Relaxed structures: CaMgSi

In CaMgSi, every Si atom was replaced by Ge, Sn or Pb. Each began in the structure of CaMgSi, and the atoms and the lattice relaxed within its symmetry.

CaMgSi (Pnma), relaxed in r2SCAN (VASP):
{"group": "Pnma", "cell": {"a": 7.473, "b": 4.428, "c": 8.262}, "sites": [["Ca", "4c", 0.0185, 0.25, 0.8185], ["Mg", "4c", 0.1436, 0.25, 0.4359], ["Si", "4c", 0.2284, 0.75, 0.6136]]}

CaMgSi (Pnma), relaxed in LDA (GPAW):
{"group": "Pnma", "cell": {"a": 7.306, "b": 4.354, "c": 8.133}, "sites": [["Ca", "4c", 0.0184, 0.25, 0.8179], ["Mg", "4c", 0.1458, 0.25, 0.4358], ["Si", "4c", 0.2305, 0.75, 0.6149]]}

CaMgGe (Pnma), relaxed in LDA (GPAW):
{"group": "Pnma", "cell": {"a": 7.336, "b": 4.367, "c": 8.199}, "sites": [["Ca", "4c", 0.0195, 0.25, 0.8189], ["Ge", "4c", 0.2327, 0.75, 0.6158], ["Mg", "4c", 0.1446, 0.25, 0.4367]]}

CaMgSn (Pnma), relaxed in LDA (GPAW):
{"group": "Pnma", "cell": {"a": 7.652, "b": 4.612, "c": 8.572}, "sites": [["Ca", "4c", 0.0182, 0.25, 0.8141], ["Mg", "4c", 0.1466, 0.25, 0.4358], ["Sn", "4c", 0.2352, 0.75, 0.6147]]}

CaMgPb (Pnma), relaxed in r2SCAN (VASP):
{"group": "Pnma", "cell": {"a": 7.932, "b": 4.729, "c": 8.865}, "sites": [["Ca", "4c", 0.0206, 0.25, 0.8171], ["Mg", "4c", 0.1407, 0.25, 0.4388], ["Pb", "4c", 0.2366, 0.75, 0.6172]]}

CaMgPb (Pnma), relaxed in PBEsol (VASP):
{"group": "Pnma", "cell": {"a": 7.834, "b": 4.711, "c": 8.847}, "sites": [["Ca", "4c", 0.0211, 0.25, 0.816], ["Mg", "4c", 0.143, 0.25, 0.4387], ["Pb", "4c", 0.2388, 0.75, 0.618]]}

CaMgPb (Pnma), relaxed in LDA (GPAW):
{"group": "Pnma", "cell": {"a": 7.721, "b": 4.646, "c": 8.704}, "sites": [["Ca", "4c", 0.0205, 0.25, 0.8153], ["Mg", "4c", 0.1439, 0.25, 0.4377], ["Pb", "4c", 0.2386, 0.75, 0.6169]]}

CaMgGe (Pnma), held on the lattice of CaMgSi, relaxed in r2SCAN (VASP):
{"group": "Pnma", "cell": {"a": 7.473, "b": 4.43, "c": 8.258}, "sites": [["Ca", "4c", 0.0189, 0.25, 0.8188], ["Ge", "4c", 0.2301, 0.75, 0.6138], ["Mg", "4c", 0.1433, 0.25, 0.436]]}

CaMgGe (Pnma), held on the lattice of CaMgSi, relaxed in PBEsol (VASP):
{"group": "Pnma", "cell": {"a": 7.389, "b": 4.406, "c": 8.227}, "sites": [["Ca", "4c", 0.0193, 0.25, 0.8188], ["Ge", "4c", 0.2322, 0.75, 0.6155], ["Mg", "4c", 0.1447, 0.25, 0.4364]]}

CaMgGe (Pnma), held on the lattice of CaMgSi, relaxed in LDA (GPAW):
{"group": "Pnma", "cell": {"a": 7.302, "b": 4.359, "c": 8.124}, "sites": [["Ca", "4c", 0.0188, 0.25, 0.8181], ["Ge", "4c", 0.2324, 0.75, 0.6149], ["Mg", "4c", 0.1454, 0.25, 0.4359]]}
